Orthorhombic Rh5Pb from first principles

This crystal was modelled from Rh5Sn (Cmmm) by replacing Sn by Pb.

Method
VASP relaxed the cell in r2SCAN, with PBE PAW potentials (Rh_pv, Pb_d), a 450 eV cutoff, Gaussian smearing of 0.1 eV. A copy was also relaxed with PBEsol (VASP) and the machine-learned potential PET-OMat-S.

Computing times, on virtual CPUs of a shared AMD EPYC server
Method | k-points | One run
r2SCAN (VASP) | 10×10×10 | not given
r2SCAN (GPAW) | 10×10×10 | 7.6 min on 8 CPUs
PBEsol (VASP) | 10×10×10 | not given
PET-OMat-S | n/a | under 1 s on 1 CPU
One run is the wall time to compute the 6-atom cell from scratch, at fixed geometry with those k-points, plus any analysis of its bands, orbitals and charges, which differs between methods.

The density of states is a broadened average over interpolated bands, and can be 20% or more from the value at the Fermi level itself.

Structure
data_Rh5Pb
_symmetry_space_group_name_H-M 'Cmmm'
_symmetry_Int_Tables_number 65
_cell_length_a 3.913
_cell_length_b 11.843
_cell_length_c 3.928
_cell_angle_alpha 90
_cell_angle_beta 90
_cell_angle_gamma 90
loop_
_atom_site_label
_atom_site_fract_x
_atom_site_fract_y
_atom_site_fract_z
Rh1 0 0 0
Rh2 0 0.325 0
Rh3 0 0.1723 0.5
Pb1 0 0.5 0.5

Properties
Formation energy (eV/atom): r2SCAN gives 0.058, PBEsol gives 0.079, PET-OMat-S gives 0.079
Volume per atom (Å³): r2SCAN gives 15.17, PBEsol gives 14.86, PET-OMat-S gives 15.54
Bulk modulus (GPa): PET-OMat-S gives 193
Density of states within 0.4 eV of E_F (states/eV per atom): r2SCAN gives 1.25, PBEsol gives 1.29

It has no band gap in r2SCAN, and the states at the Fermi level are mainly Rh d.

Stability
At 0 K, PET-OMat-S finds no imaginary vibration in a supercell of 48 atoms. In r2SCAN it is unstable against its elements.